Relaxed structures: Ge2BiSbTe5

One point defect at a time was put into Ge2BiSbTe5: Sb vacancy (site 2 of 2); Bi interstitial. The perfect cell has 36 atoms. Its lattice was held, and the atoms relaxed.

Ge2BiSbTe5 (P1), relaxed in PBEsol:
36
Lattice="6.6419 0.0229 -6.7225 -6.7105 -9.0771 -0.0301 -6.8172 6.0986 -6.9023" pbc="T T T"
Te -4.155 0.136 -12.473
Te -1.603 3.1 -10.921
Ge -8.196 -3.125 -10.747
Ge -1.513 -0.074 -10.693
Te -5.596 3.067 -9.801
Te 1.133 0.029 -9.712
Te -5.604 -2.993 -9.65
Bi -5.338 0.02 -9.546
Bi 1.385 3.024 -9.453
Te -9.382 -2.604 -8.292
Te -2.653 -5.642 -8.202
Te -2.701 0.444 -8.212
Te -6.858 -0.002 -6.855
Te -6.891 -5.92 -6.821
Te -0.128 -3.04 -6.765
Te -0.161 -8.958 -6.731
Sb -6.809 2.931 -6.69
Ge -6.739 -3.09 -6.595
Sb -0.079 -0.106 -6.6
Ge -0.009 -6.128 -6.505
Te -4.067 -2.925 -5.66
Te -3.998 3.034 -5.66
Sb -10.884 -3.115 -5.624
Ge -4.243 -0.133 -5.608
Te 2.732 -0.004 -5.571
Sb -4.154 -6.153 -5.535
Ge 2.487 -3.17 -5.518
Te -8.144 -2.965 -4.203
Te -1.414 -6.003 -4.113
Te -1.516 0.039 -4.109
Ge -8.108 -6.186 -3.934
Ge -1.426 -3.135 -3.881
Te -5.516 -6.054 -2.838
Bi -5.251 -3.041 -2.734
Bi 1.473 -0.037 -2.641
Te -2.614 -2.617 -1.4

A neutral Sb vacancy (site 2 of 2) in Ge2BiSbTe5 (P1), 36-atom cell, relaxed in PBEsol:
35
Lattice="6.6419 0.0229 -6.7225 -6.7105 -9.0771 -0.0301 -6.8172 6.0986 -6.9023" pbc="T T T"
Te -4.144 0.153 -12.512
Te -1.618 3.136 -10.909
Ge -1.322 -0.097 -10.751
Ge -8.13 -3.132 -10.587
Te -5.688 3.042 -9.79
Bi -5.25 -0.004 -9.65
Te 1.227 0.061 -9.636
Bi 1.397 3.099 -9.596
Te -5.643 -2.98 -9.441
Te -2.649 -5.613 -8.261
Te -9.369 -3.175 -8.186
Te -2.666 0.443 -8.248
Te -6.831 0.068 -6.858
Te -6.897 -5.881 -6.811
Te -0.221 -8.907 -6.741
Te -0.149 -3.018 -6.748
Sb -6.84 3.055 -6.71
Ge -6.711 -2.986 -6.616
Ge 0.016 -6.162 -6.492
Sb 0.003 -0.064 -6.526
Te -4.072 -2.921 -5.651
Sb -4.141 -6.082 -5.628
Ge 2.457 -3.207 -5.625
Ge -4.173 0.201 -5.647
Te -4.025 3.035 -5.648
Te 2.745 0.017 -5.537
Te -8.25 -2.872 -4.218
Te -1.435 -6.099 -4.09
Te -1.539 0.02 -4.077
Ge -8.058 -6.279 -4.003
Ge -1.478 -3.304 -3.843
Bi -5.462 -3.037 -2.906
Te -5.504 -6.076 -2.823
Bi 1.516 -0.043 -2.506
Te -2.716 -2.729 -1.391

A neutral Bi interstitial in Ge2BiSbTe5 (P1), 36-atom cell, relaxed in PBEsol:
37
Lattice="6.6419 0.0229 -6.7225 -6.7105 -9.0771 -0.0301 -6.8172 6.0986 -6.9023" pbc="T T T"
Te -4.247 0.178 -12.312
Ge -8.098 -3.056 -10.872
Te -1.559 3.124 -10.909
Ge -1.494 -0.066 -10.623
Te -5.597 2.996 -9.747
Te -5.575 -3.026 -9.574
Te 1.151 -0.023 -9.613
Bi 1.286 3.006 -9.551
Bi -5.396 -0.019 -9.39
Te -9.39 -3.011 -8.253
Bi -9.487 0.089 -8.318
Te -2.638 -5.605 -8.191
Te -2.728 0.564 -8.114
Ge -0.022 -6.045 -6.836
Te -6.884 -5.927 -6.765
Te -0.185 -8.938 -6.718
Te -0.1 -3.056 -6.726
Te -6.818 0.012 -6.693
Sb -0.051 -0.031 -6.69
Sb -6.853 3.074 -6.726
Ge -6.774 -3.023 -6.582
Sb -4.072 -6.069 -5.699
Sb -10.93 -2.988 -5.554
Te -4.069 -2.91 -5.633
Te -4.005 3.024 -5.559
Ge 2.444 -3.027 -5.483
Ge -3.987 -0.038 -5.536
Te 2.717 -0.032 -5.521
Te -1.357 -5.998 -4.228
Te -8.18 -2.965 -4.169
Ge -8.222 -6.179 -4.113
Te -1.512 0.038 -4.11
Ge -1.349 -3.1 -4.029
Bi -5.342 -3.066 -2.879
Te -5.532 -6.119 -2.826
Bi 1.423 -0.089 -2.747
Te -2.652 -2.887 -1.375
